Trigonal Pb5C4Ge from first principles

This crystal was built from Si5C4Ge (R3m; itself made from Si by substitution) by replacing Si by Pb.

The geometry is from rev-vdW-DF2 (VASP, 520 eV cutoff) under symmetry constraints.

Computing times, on virtual CPUs of a shared server
Method | k-points | One run
rev-vdW-DF2 (VASP) | 11×11×11 | 8.1 min on 16 CPUs
One run is the wall time to compute the 10-atom cell from scratch, at fixed geometry with those k-points, plus any analysis of its bands, orbitals and charges, which differs between methods.

A machine-learned potential finds that this structure, once disturbed, distorts and gains at least 411 meV per atom. The density of states is a broadened average over interpolated bands, and can be 20% or more from the value at the Fermi level itself. The formation energy's elemental references include diamond-cubic C.

Trigonal, R3m (No. 160, hexagonal axes), with a = 3.342 Å, c = 64.384 Å
C 3a (0, 0, 0.0430), 3a (0, 0, 0.4936), 3a (0, 0, 0.6561), 3a (0, 0, 0.3159)
Pb 3a (0, 0, 0.6926), 3a (0, 0, 0.4578), 3a (0, 0, 0.8454), 3a (0, 0, 0.2788), 3a (0, 0, 0.8941)
Ge 3a (0, 0, 0.0727)

Property | rev-vdW-DF2
Formation energy (eV/atom) | 1.324
Volume per atom (Å³) | 20.76
Density of states at E_F (states/eV per atom) | 0.35

It has no band gap in rev-vdW-DF2, and the states at the Fermi level are mainly Pb p and C p.

In rev-vdW-DF2 it is unstable against its elements.